Relaxed structures from a DFT study of Ru on In's site in InP (F-43m)

They can include metastable forms, forms that only their symmetry keeps from distorting, and reference structures, such as a clean host or a free molecule. Many lattices were held, and may come from another functional.

A supercell with the defect (31 In, 32 P and 1 Ru atoms, charge +1), relaxed in r2SCAN:
64
Lattice="0 11.8937 0 -11.8937 0 0 0 0 11.8937" pbc="T T T"
In -5.947 -0.001 0.001
Ru 0 -0.001 0
In -2.939 2.938 0.023
In -5.947 5.946 0.001
In 0 5.946 0
In -8.955 8.954 0.022
P -10.57 1.323 1.323
P -1.323 10.57 1.324
P -4.463 1.484 1.485
P -7.458 4.435 1.479
P -1.485 4.463 1.485
P -10.409 7.43 1.485
P -4.436 7.457 1.478
P -7.431 10.408 1.485
In -2.939 0.022 2.939
In -0.022 2.938 2.939
In -11.872 8.954 2.939
In -8.955 11.871 2.939
In -5.951 2.974 2.975
In -8.92 5.942 2.975
In -2.975 5.951 2.975
In -5.943 8.918 2.975
P -7.458 1.477 4.436
P -10.416 4.435 4.436
P -1.478 7.457 4.436
P -4.436 10.415 4.436
P -1.485 1.484 4.463
P -4.46 4.459 4.461
P -7.434 7.433 4.461
P -10.409 10.408 4.463
In 0 -0.001 5.947
In -8.919 2.974 5.943
In -5.947 5.946 5.948
In -0.001 5.946 5.948
In -2.975 8.918 5.943
In -5.947 11.892 5.948
In -2.975 2.974 5.951
In -8.919 8.918 5.951
P -10.409 1.484 7.431
P -7.434 4.459 7.434
P -4.461 7.433 7.434
P -1.485 10.408 7.431
P -4.436 1.477 7.458
P -1.478 4.435 7.459
P -10.416 7.457 7.458
P -7.458 10.415 7.459
In -5.942 2.974 8.919
In -2.975 5.942 8.92
In -8.919 5.951 8.919
In -5.951 8.918 8.92
In -8.955 0.022 8.955
In -11.872 2.938 8.955
In -0.022 8.955 8.955
In -2.939 11.871 8.955
P -7.431 1.484 10.409
P -4.436 4.435 10.417
P -10.409 4.463 10.409
P -1.485 7.43 10.409
P -7.458 7.457 10.417
P -4.463 10.409 10.409
P -1.323 1.323 10.571
P -10.571 10.57 10.571
In -8.955 2.939 11.872
In -2.939 8.955 11.872

A supercell with the defect (107 In, 108 P and 1 Ru atoms, charge +1), relaxed in r2SCAN:
216
Lattice="0 17.8406 0 -17.8406 0 0 0 0 17.8406" pbc="T T T"
In -11.885 0 -0.001
In -5.956 0 0
In -2.936 2.935 0.022
In -8.921 2.973 0
In -11.914 5.926 -0.002
In -5.927 5.927 0.003
In 0.001 5.955 -0.001
In -14.868 8.919 0
In -8.92 8.921 0.001
In -2.972 8.92 0
In -11.914 11.914 0.003
In 0 11.884 0
In -14.905 14.904 0.022
In -8.92 14.868 0
P -16.52 1.321 1.325
P -1.315 16.526 1.315
P -10.406 1.487 1.487
P -4.463 1.484 1.483
P -13.418 4.422 1.48
P -7.432 4.458 1.485
P -1.483 4.463 1.483
P -16.354 7.434 1.487
P -10.418 7.423 1.479
P -4.458 7.432 1.485
P -13.383 10.409 1.485
P -7.422 10.419 1.479
P -1.487 10.405 1.487
P -16.357 13.377 1.483
P -10.409 13.383 1.485
P -4.42 13.42 1.478
P -13.378 16.357 1.483
P -7.435 16.353 1.487
In -2.932 0.023 2.932
In -0.023 2.935 2.936
In -17.817 14.909 2.932
In -14.905 17.818 2.936
In -8.92 0 2.972
In -11.9 2.968 2.968
In -5.949 2.978 2.979
In -14.873 5.94 2.968
In -8.923 5.947 2.97
In -2.978 5.949 2.978
In -11.894 8.918 2.97
In -5.946 8.924 2.97
In 0 8.92 2.972
In -14.862 11.891 2.979
In -8.917 11.895 2.97
In -2.967 11.902 2.968
In -11.892 14.862 2.978
In -5.938 14.873 2.968
P -13.417 1.48 4.423
P -16.361 4.423 4.424
P -1.478 13.421 4.42
P -4.42 16.362 4.42
P -7.432 1.485 4.457
P -1.483 1.484 4.464
P -10.413 4.455 4.455
P -4.461 4.462 4.461
P -13.386 7.428 4.455
P -7.434 7.435 4.456
P -1.485 7.432 4.458
P -16.356 10.409 4.457
P -10.406 10.407 4.456
P -4.454 10.413 4.454
P -13.379 13.38 4.461
P -7.427 13.386 4.454
P -16.357 16.357 4.463
P -10.409 16.356 4.458
In -5.925 0.002 5.925
In -14.873 2.968 5.942
In -8.922 2.97 5.946
In -2.979 2.978 5.949
In -11.896 5.945 5.946
In -0.003 5.927 5.927
In -5.95 5.95 5.95
In -14.871 8.918 5.946
In -8.92 8.92 5.946
In -2.97 8.924 5.946
In -17.838 11.916 5.925
In -11.891 11.891 5.95
In -5.945 11.896 5.945
In -14.863 14.862 5.949
In -8.917 14.871 5.946
In -2.967 14.873 5.939
In -11.914 17.838 5.927
In 0 0 5.956
P -16.354 1.487 7.436
P -10.418 1.48 7.423
P -4.457 1.485 7.432
P -13.386 4.455 7.429
P -7.434 4.457 7.434
P -1.485 4.458 7.432
P -16.361 7.423 7.423
P -10.409 7.432 7.432
P -4.456 7.435 7.434
P -13.384 10.406 7.434
P -7.432 10.409 7.432
P -1.479 10.419 7.422
P -16.356 13.383 7.432
P -10.406 13.385 7.434
P -4.454 13.386 7.427
P -13.383 16.356 7.432
P -7.422 16.362 7.422
P -1.487 16.354 7.435
In -14.868 0 8.921
In -8.92 -0.001 8.92
In -2.972 0 8.92
In -11.895 2.97 8.919
In -5.946 2.97 8.922
In 0 2.973 8.921
In -14.871 5.946 8.919
In -8.921 5.946 8.921
In -2.97 5.947 8.923
In -11.895 8.92 8.92
In -5.947 8.92 8.92
In -0.001 8.921 8.92
In -14.871 11.895 8.922
In -8.92 11.894 8.92
In -2.97 11.895 8.917
In -11.894 14.87 8.923
In -5.946 14.871 8.917
In 0 14.868 8.921
P -13.384 1.485 10.41
P -7.423 1.48 10.418
P -1.487 1.487 10.406
P -16.356 4.457 10.41
P -10.407 4.456 10.407
P -4.455 4.455 10.413
P -13.384 7.434 10.407
P -7.432 7.432 10.409
P -1.479 7.423 10.418
P -16.361 10.418 10.418
P -10.409 10.408 10.408
P -4.456 10.407 10.406
P -13.386 13.386 10.413
P -7.434 13.385 10.406
P -1.485 13.383 10.409
P -16.354 16.354 10.406
P -10.418 16.362 10.418
P -4.458 16.356 10.409
In -11.915 0.002 11.915
In 0 0.001 11.886
In -14.863 2.977 11.893
In -8.919 2.97 11.895
In -2.968 2.968 11.9
In -11.891 5.95 11.891
In -5.946 5.945 11.896
In 0.002 5.926 11.914
In -14.871 8.922 11.895
In -8.921 8.92 11.895
In -2.97 8.918 11.894
In -11.896 11.895 11.896
In -5.95 11.891 11.891
In -0.003 11.914 11.914
In -14.873 14.873 11.9
In -8.923 14.87 11.894
In -2.978 14.863 11.892
In -5.927 17.838 11.914
P -16.357 1.483 13.379
P -10.41 1.485 13.384
P -4.424 1.48 13.418
P -1.48 4.422 13.418
P -13.379 4.461 13.379
P -7.429 4.455 13.386
P -16.356 7.431 13.383
P -10.407 7.434 13.384
P -4.455 7.428 13.386
P -13.386 10.412 13.386
P -7.434 10.407 13.384
P -1.485 10.409 13.383
P -16.361 13.417 13.418
P -10.413 13.386 13.386
P -4.461 13.38 13.379
P -13.418 16.361 13.418
P -7.432 16.356 13.383
P -1.483 16.357 13.378
In -14.907 0.02 14.907
In -8.921 0 14.868
In -17.821 2.933 14.907
In -11.893 2.978 14.863
In -5.942 2.968 14.873
In -14.863 5.948 14.863
In -8.919 5.946 14.871
In -2.968 5.941 14.873
In -11.895 8.922 14.871
In -5.946 8.918 14.871
In 0 8.92 14.868
In -14.873 11.899 14.873
In -8.922 11.895 14.871
In -2.979 11.891 14.862
In -11.9 14.872 14.873
In -5.949 14.862 14.862
In -0.022 14.904 14.905
In -2.936 17.818 14.905
P -13.379 1.483 16.357
P -7.436 1.487 16.354
P -4.424 4.423 16.361
P -16.357 4.461 16.357
P -10.41 4.457 16.356
P -13.384 7.431 16.356
P -7.423 7.423 16.361
P -1.487 7.435 16.354
P -16.354 10.405 16.354
P -10.418 10.418 16.361
P -4.457 10.409 16.356
P -13.418 13.417 16.361
P -7.432 13.383 16.356
P -1.483 13.377 16.357
P -10.406 16.353 16.354
P -4.463 16.357 16.357
P -1.325 1.321 16.52
P -16.52 16.515 16.52
Ru -17.835 0.005 17.835
In -14.907 2.933 17.821
In -5.925 11.916 17.838
In -2.932 14.909 17.817

A supercell with the defect (31 In, 32 P and 1 Ru atoms, charge +1), relaxed in HSE06 with r2SCAN's correction to the forces for the k-mesh:
64
Lattice="0 11.8446 0 -11.8446 0 0 0 0 11.8446" pbc="T T T"
In -5.922 0 0
Ru -0.001 0 0.001
In -2.93 2.928 0.028
In -5.923 5.921 0
In 0 5.922 0
In -8.917 8.915 0.027
P -10.52 1.325 1.322
P -1.322 10.522 1.322
P -4.445 1.479 1.479
P -7.426 4.418 1.47
P -1.477 4.447 1.477
P -10.366 7.4 1.478
P -4.417 7.428 1.47
P -7.398 10.368 1.477
In -2.929 0.023 2.93
In -0.028 2.928 2.929
In -11.821 8.915 2.93
In -8.917 11.817 2.929
In -5.928 2.962 2.963
In -8.883 5.916 2.963
In -2.963 5.927 2.963
In -5.919 8.881 2.963
P -7.427 1.472 4.416
P -1.478 1.479 4.444
P -10.372 4.418 4.416
P -4.441 4.442 4.441
P -7.402 7.404 4.441
P -1.47 7.428 4.417
P -10.366 10.366 4.444
P -4.417 10.374 4.417
In -5.923 0 5.923
In 0 0 5.923
In -8.883 2.962 5.918
In -2.963 2.962 5.928
In -5.923 5.922 5.923
In 0 5.921 5.923
In -8.883 8.881 5.928
In -2.963 8.882 5.919
P -10.365 1.48 7.398
P -4.416 1.472 7.427
P -7.402 4.443 7.402
P -1.47 4.419 7.426
P -10.372 7.429 7.427
P -4.441 7.404 7.402
P -7.426 10.375 7.426
P -1.477 10.368 7.398
In -8.916 0.024 8.916
In -11.82 2.928 8.917
In -5.918 2.962 8.883
In -8.883 5.927 8.883
In -2.963 5.917 8.883
In -5.928 8.881 8.883
In -0.028 8.915 8.917
In -2.93 11.817 8.917
P -7.398 1.48 10.364
P -10.365 4.447 10.364
P -4.416 4.418 10.372
P -7.427 7.429 10.372
P -1.479 7.4 10.365
P -4.445 10.366 10.365
P -1.322 1.325 10.52
P -10.52 10.522 10.52
In -8.917 2.928 11.82
In -2.929 8.915 11.821

A supercell with the defect (31 In, 32 P and 1 Ru atoms, charge +1), relaxed in PBEsol with r2SCAN's correction to the forces for the k-mesh:
64
Lattice="0 11.8636 0 -11.8636 0 0 0 0 11.8636" pbc="T T T"
In -5.932 0 0
In -2.927 2.927 0.019
In -5.932 5.931 0.001
In 0 5.932 0
In -8.937 8.936 0.018
Ru -0.001 11.862 0.002
P -10.553 1.311 1.31
P -1.31 10.554 1.31
P -4.449 1.482 1.479
P -7.439 4.425 1.473
P -1.478 4.453 1.478
P -10.381 7.415 1.478
P -4.423 7.441 1.473
P -7.412 10.386 1.478
In -2.929 0.019 2.929
In -0.018 2.927 2.927
In -11.845 8.935 2.929
In -8.937 11.846 2.927
In -5.936 2.965 2.968
In -8.899 5.928 2.968
In -2.967 5.934 2.967
In -5.931 8.897 2.967
P -7.439 1.475 4.424
P -1.478 1.482 4.449
P -10.389 4.425 4.424
P -4.448 4.449 4.447
P -7.414 7.416 4.447
P -1.473 7.441 4.423
P -10.381 10.385 4.449
P -4.423 10.391 4.423
In 0 0 5.932
In -8.898 2.966 5.931
In -2.968 2.965 5.936
In -5.932 5.931 5.932
In -0.001 5.931 5.932
In -8.898 8.896 5.936
In -2.967 8.897 5.931
In -5.932 11.862 5.932
P -10.383 1.481 7.414
P -4.424 1.475 7.439
P -1.473 4.425 7.439
P -7.413 4.45 7.413
P -10.389 7.44 7.439
P -4.448 7.416 7.414
P -7.439 10.391 7.439
P -1.478 10.386 7.412
In -8.938 0.016 8.938
In -11.848 2.926 8.938
In -5.931 2.966 8.898
In -8.898 5.932 8.898
In -2.968 5.927 8.899
In -5.936 8.896 8.899
In -0.018 8.936 8.937
In -2.927 11.846 8.937
P -7.413 1.481 10.382
P -4.424 4.425 10.389
P -10.383 4.45 10.382
P -7.439 7.44 10.389
P -1.479 7.415 10.381
P -4.449 10.385 10.381
P -1.31 1.311 10.553
P -10.553 10.554 10.553
In -8.937 2.926 11.848
In -2.929 8.935 11.845
